Relaxed structures: CdAl2S4

In CdAl2S4, one Cd atom in 5 was replaced by In or Au. All runs used one cell of 35 atoms, in which the atoms and the lattice relaxed.

In substituting for Cd in CdAl2S4 (I-4), 1 in 5, spin-polarized, relaxed in PBEsol (Quantum ESPRESSO):
{"group": "I-4", "cell": {"a": 12.493, "c": 10.043}, "sites": [["Al", "2b", 0, 0, 0.5], ["Al", "2d", 0, 0.5, 0.75], ["Al", "8g", 0.0985, 0.2029, 0.2518], ["Al", "8g", 0.0997, 0.6977, 0.9983], ["Cd", "8g", 0.1017, 0.7011, 0.5021], ["In", "2a", 0, 0, 0], ["S", "8g", 0.0375, 0.3476, 0.862], ["S", "8g", 0.0499, 0.8646, 0.6369], ["S", "8g", 0.0559, 0.8298, 0.142], ["S", "8g", 0.0605, 0.3529, 0.3676], ["S", "8g", 0.2363, 0.7497, 0.8639]]}

Au substituting for Cd in CdAl2S4 (I-4), 1 in 5, spin-polarized, relaxed in PBEsol (Quantum ESPRESSO):
{"group": "I-4", "cell": {"a": 12.383, "c": 10.014}, "sites": [["Al", "2b", 0, 0, 0.5], ["Al", "2d", 0, 0.5, 0.75], ["Al", "8g", 0.0993, 0.1986, 0.2455], ["Al", "8g", 0.1021, 0.6965, 0.9977], ["Au", "2a", 0, 0, 0], ["Cd", "8g", 0.1005, 0.7016, 0.5017], ["S", "8g", 0.0375, 0.3475, 0.8631], ["S", "8g", 0.0463, 0.8635, 0.639], ["S", "8g", 0.0513, 0.838, 0.1245], ["S", "8g", 0.061, 0.3509, 0.3618], ["S", "8g", 0.2393, 0.7447, 0.8606]]}
